Relaxed structures: HfSnSe2Te2

Biaxial strain was applied to HfSnSe2Te2 in the (001) plane. Positive strain is tensile. Indices refer to the conventional cell of the ordered crystal (Pm). The atoms and the rest of the lattice relaxed, so that the only stress is the imposed one.

HfSnSe2Te2 (Pm), relaxed in r2SCAN+D3(BJ) (VASP):
{"group": "Pm", "cell": {"a": 6.99, "b": 3.828, "c": 13.206, "beta": 90.36}, "sites": [["Hf", "1b", 0.4811, 0.5, 0.4734], ["Hf", "1b", 0.4988, 0.5, 0.0168], ["Se", "1a", 0.3256, 0, 0.37], ["Se", "1a", 0.3536, 0, 0.8948], ["Se", "1a", 0.6744, 0, 0.1215], ["Se", "1b", 0.1804, 0.5, 0.1262], ["Sn", "1a", 0.0218, 0, 0.0046], ["Sn", "1a", 0.9824, 0, 0.5052], ["Te", "1a", 0.6356, 0, 0.6231], ["Te", "1b", 0.1916, 0.5, 0.6304], ["Te", "1b", 0.8248, 0.5, 0.8733], ["Te", "1b", 0.83, 0.5, 0.3607]]}

HfSnSe2Te2 (Pm), relaxed in rev-vdW-DF2 (VASP):
{"group": "Pm", "cell": {"a": 7.061, "b": 3.815, "c": 13.052, "beta": 90.3}, "sites": [["Hf", "1b", 0.4788, 0.5, 0.5292], ["Hf", "1b", 0.4991, 0.5, 0.982], ["Se", "1a", 0.3247, 0, 0.6343], ["Se", "1a", 0.3608, 0, 0.1086], ["Se", "1a", 0.6736, 0, 0.8762], ["Se", "1b", 0.1827, 0.5, 0.8704], ["Sn", "1a", 0.0266, 0, 0.9969], ["Sn", "1a", 0.979, 0, 0.4914], ["Te", "1a", 0.6253, 0, 0.3741], ["Te", "1b", 0.1979, 0.5, 0.3645], ["Te", "1b", 0.8221, 0.5, 0.1313], ["Te", "1b", 0.8294, 0.5, 0.6411]]}

HfSnSe2Te2 (Pm), -1% biaxial strain in the (001) plane, relaxed in r2SCAN+D3(BJ) (VASP):
{"group": "Pm", "cell": {"a": 6.918, "b": 3.79, "c": 13.311, "beta": 90.33}, "sites": [["Hf", "1b", 0.4822, 0.5, 0.4742], ["Hf", "1b", 0.498, 0.5, 0.0161], ["Se", "1a", 0.3255, 0, 0.37], ["Se", "1a", 0.352, 0, 0.8947], ["Se", "1a", 0.6743, 0, 0.1219], ["Se", "1b", 0.1799, 0.5, 0.1267], ["Sn", "1a", 0.0195, 0, 0.0056], ["Sn", "1a", 0.9846, 0, 0.5039], ["Te", "1a", 0.6375, 0, 0.623], ["Te", "1b", 0.1917, 0.5, 0.6306], ["Te", "1b", 0.8244, 0.5, 0.873], ["Te", "1b", 0.8303, 0.5, 0.3601]]}

HfSnSe2Te2 (Pm), -1% biaxial strain in the (001) plane, relaxed in rev-vdW-DF2 (VASP):
{"group": "Pm", "cell": {"a": 6.989, "b": 3.778, "c": 13.156, "beta": 90.38}, "sites": [["Hf", "1b", 0.4792, 0.5, 0.5284], ["Hf", "1b", 0.4988, 0.5, 0.9826], ["Se", "1a", 0.3246, 0, 0.6345], ["Se", "1a", 0.3598, 0, 0.1088], ["Se", "1a", 0.6734, 0, 0.8757], ["Se", "1b", 0.182, 0.5, 0.8699], ["Sn", "1a", 0.0246, 0, 0.996], ["Sn", "1a", 0.9812, 0, 0.4928], ["Te", "1a", 0.6268, 0, 0.3742], ["Te", "1b", 0.1973, 0.5, 0.364], ["Te", "1b", 0.8228, 0.5, 0.1313], ["Te", "1b", 0.8296, 0.5, 0.6418]]}

HfSnSe2Te2 (Pm), -2% biaxial strain in the (001) plane, relaxed in r2SCAN+D3(BJ) (VASP):
{"group": "Pm", "cell": {"a": 6.849, "b": 3.752, "c": 13.406, "beta": 90.32}, "sites": [["Hf", "1b", 0.4829, 0.5, 0.4752], ["Hf", "1b", 0.4977, 0.5, 0.0155], ["Se", "1a", 0.3253, 0, 0.3699], ["Se", "1a", 0.3508, 0, 0.8943], ["Se", "1a", 0.6742, 0, 0.1223], ["Se", "1b", 0.1799, 0.5, 0.1273], ["Sn", "1a", 0.018, 0, 0.0065], ["Sn", "1a", 0.9861, 0, 0.5027], ["Te", "1a", 0.6393, 0, 0.6232], ["Te", "1b", 0.191, 0.5, 0.6309], ["Te", "1b", 0.8245, 0.5, 0.8728], ["Te", "1b", 0.8301, 0.5, 0.3594]]}

HfSnSe2Te2 (Pm), -2% biaxial strain in the (001) plane, relaxed in rev-vdW-DF2 (VASP):
{"group": "Pm", "cell": {"a": 6.919, "b": 3.74, "c": 13.259, "beta": 90.5}, "sites": [["Hf", "1b", 0.4806, 0.5, 0.5274], ["Hf", "1b", 0.4972, 0.5, 0.9836], ["Se", "1a", 0.3266, 0, 0.6348], ["Se", "1a", 0.3573, 0, 0.1091], ["Se", "1a", 0.6713, 0, 0.8752], ["Se", "1b", 0.1805, 0.5, 0.8693], ["Sn", "1a", 0.021, 0, 0.9947], ["Sn", "1a", 0.9846, 0, 0.4943], ["Te", "1a", 0.6299, 0, 0.3742], ["Te", "1b", 0.1973, 0.5, 0.3635], ["Te", "1b", 0.8229, 0.5, 0.1313], ["Te", "1b", 0.8308, 0.5, 0.6426]]}

HfSnSe2Te2 (Pm), -3% biaxial strain in the (001) plane, relaxed in r2SCAN+D3(BJ) (VASP):
{"group": "Pm", "cell": {"a": 6.779, "b": 3.714, "c": 13.494, "beta": 90.29}, "sites": [["Hf", "1b", 0.4835, 0.5, 0.4762], ["Hf", "1b", 0.4976, 0.5, 0.0149], ["Se", "1a", 0.3254, 0, 0.3698], ["Se", "1a", 0.3498, 0, 0.894], ["Se", "1a", 0.674, 0, 0.1229], ["Se", "1b", 0.18, 0.5, 0.1279], ["Sn", "1a", 0.0168, 0, 0.0073], ["Sn", "1a", 0.9874, 0, 0.5014], ["Te", "1a", 0.641, 0, 0.6235], ["Te", "1b", 0.1901, 0.5, 0.6312], ["Te", "1b", 0.8249, 0.5, 0.8725], ["Te", "1b", 0.8295, 0.5, 0.3586]]}

HfSnSe2Te2 (Pm), -3% biaxial strain in the (001) plane, relaxed in rev-vdW-DF2 (VASP):
{"group": "Pm", "cell": {"a": 6.848, "b": 3.702, "c": 13.355, "beta": 90.57}, "sites": [["Hf", "1b", 0.4809, 0.5, 0.5263], ["Hf", "1b", 0.4965, 0.5, 0.9845], ["Se", "1a", 0.3281, 0, 0.6352], ["Se", "1a", 0.3557, 0, 0.1095], ["Se", "1a", 0.67, 0, 0.8747], ["Se", "1b", 0.1802, 0.5, 0.8688], ["Sn", "1a", 0.0186, 0, 0.9935], ["Sn", "1a", 0.987, 0, 0.4955], ["Te", "1a", 0.6323, 0, 0.374], ["Te", "1b", 0.1961, 0.5, 0.3628], ["Te", "1b", 0.8237, 0.5, 0.1315], ["Te", "1b", 0.831, 0.5, 0.6436]]}

HfSnSe2Te2 (Pm), -3% biaxial strain in the (001) plane, other dimensions held, relaxed in r2SCAN+D3(BJ) (VASP):
{"group": "Pm", "cell": {"a": 6.779, "b": 3.714, "c": 13.205, "beta": 90.37}, "sites": [["Hf", "1b", 0.4838, 0.5, 0.4755], ["Hf", "1b", 0.4965, 0.5, 0.014], ["Se", "1a", 0.3258, 0, 0.367], ["Se", "1a", 0.348, 0, 0.8912], ["Se", "1a", 0.6723, 0, 0.1246], ["Se", "1b", 0.1801, 0.5, 0.13], ["Sn", "1a", 0.0154, 0, 0.0077], ["Sn", "1a", 0.9886, 0, 0.5026], ["Te", "1a", 0.6414, 0, 0.6259], ["Te", "1b", 0.1926, 0.5, 0.6343], ["Te", "1b", 0.8246, 0.5, 0.8702], ["Te", "1b", 0.8308, 0.5, 0.3569]]}

HfSnSe2Te2 (Pm), -3% biaxial strain in the (001) plane, other dimensions held, relaxed in rev-vdW-DF2 (VASP):
{"group": "Pm", "cell": {"a": 6.848, "b": 3.702, "c": 13.045, "beta": 90.27}, "sites": [["Hf", "1b", 0.4802, 0.5, 0.5266], ["Hf", "1b", 0.4966, 0.5, 0.9859], ["Se", "1a", 0.3263, 0, 0.6378], ["Se", "1a", 0.354, 0, 0.1127], ["Se", "1a", 0.6702, 0, 0.873], ["Se", "1b", 0.1831, 0.5, 0.8663], ["Sn", "1a", 0.0185, 0, 0.9927], ["Sn", "1a", 0.9868, 0, 0.4945], ["Te", "1a", 0.6324, 0, 0.3712], ["Te", "1b", 0.1978, 0.5, 0.3595], ["Te", "1b", 0.8243, 0.5, 0.1342], ["Te", "1b", 0.8297, 0.5, 0.6455]]}
